Relaxed structures: GeTiO4

In GeTiO4, every Ge atom was replaced by V, Nb or Ru. Each began in the structure of GeTiO4, and the atoms and the lattice relaxed within its symmetry.

VTiO4 (Cmmm), held on the lattice of GeTiO4, spin-polarized, relaxed in PBE:
{"group": "Cmmm", "cell": {"a": 6.476, "b": 6.504, "c": 2.917}, "sites": [["O", "4g", 0.1988, 0, 0], ["O", "4j", 0, 0.307, 0.5], ["Ti", "2d", 0, 0, 0.5], ["V", "2b", 0, 0.5, 0]]}
